Relaxed structures: CrMoN2

In CrMoN2, every Cr atom was replaced by Ti or Zr. Each began in the structure of CrMoN2, and the atoms and the lattice relaxed within its symmetry.

TiMoN2 (Pmm2), held on the lattice of CrMoN2, relaxed in PBEsol (Quantum ESPRESSO):
{"group": "Pmm2", "cell": {"a": 2.705, "b": 2.765, "c": 4.761}, "sites": [["Mo", "1a", 0, 0, 0.0028], ["N", "1c", 0.5, 0, 0.3364], ["N", "1d", 0.5, 0.5, 0.8288], ["Ti", "1b", 0, 0.5, 0.4987]]}
